Computed properties of Hf2TaC2N (P-3m1)

The starting structure is that of HfC (Fm-3m), with 1/3 of the Hf replaced by Ta and 1/3 of the C replaced by N in one ordered arrangement.

Method
VASP relaxed the cell in PBEsol, with PBE PAW potentials (C, N, Hf_pv, Ta_pv), a 520 eV cutoff, Gaussian smearing of 0.1 eV. A copy was also relaxed with the machine-learned potential MACE-MPA-0.

Computing times, on virtual CPUs of a shared server
Method | k-points | One run
PBEsol (VASP) | 12×12×5 | 2.4 min on 1 CPU
LAK (VASP) | 12×12×5 | 6.4 min on 1 CPU
MACE-MPA-0 | n/a | under 1 s on 1 CPU
One run is the wall time to compute the 6-atom cell from scratch, at fixed geometry with those k-points, plus any analysis of its bands, orbitals and charges, which differs between methods.

The formation energy's elemental references include diamond-cubic C. The plasma energy is the unscreened one, from the bands' slopes on the Fermi surface, which was sampled on a fine grid of its own, and not on the k-mesh. It is not the plasmon's energy, which is shifted by transitions between bands. Among metals that have been measured, Drude fits to optical data mostly come within 10% of such values for simple and noble metals. They are up to about 40% lower for transition metals and their compounds, and lower still for strongly correlated ones. The mean over directions is a root mean square. Spin-orbit coupling can matter with Hf and Ta: in tests on metals with 5d elements, it lowered the plasma energy by 5% typically and 17% at most. The product ρλ of resistivity and mean free path follows from the Fermi surface alone, which was sampled on a fine grid of its own, and not on the k-mesh. It assumes one mean free path λ for all electrons, and gives neither ρ nor λ by itself. The smaller it is, the less resistivity a thin film's or wire's surfaces add. As a guide to real films it is rough: among metals that have been measured, fits to resistivity against thickness match it for some, and are larger for most, at times tenfold. The mean over directions is a harmonic one, and can be far from the value in any one direction: here the values in the basal plane and along c differ by a factor of up to 1.7. Spin-orbit coupling can matter with Hf and Ta: in tests on W and Pt, it raised ρλ by 10 to 25%.

Structure
The crystal is trigonal (P-3m1). Its primitive cell in POSCAR format:
Hf2TaC2N
1.0
3.1977 0 0
-1.5989 2.7693 0
0 0 7.7869
C N Hf Ta
2 1 2 1
Direct
0.3333 0.6667 0.1634
0.6667 0.3333 0.8366
0 0 0.5
0.3333 0.6667 0.674
0.6667 0.3333 0.326
0 0 0

Stability
At 0 K, MACE-MPA-0 finds no imaginary vibration in a supercell of 24 atoms.

Properties
Property | Method and value
Formation energy (eV/atom) | PBEsol gives −1.288, MACE-MPA-0 gives −1.216
Volume per atom (Å³) | PBEsol gives 11.49, MACE-MPA-0 gives 11.68
Drude plasma energy (mean over directions), in eV | PBEsol gives 5.87
Resistivity times mean free path, ρλ (mean over directions), in 10⁻¹⁶ Ω m² | PBEsol gives 11.5

It has no band gap in PBEsol, and the states at the Fermi level are mainly Hf d and Ta d.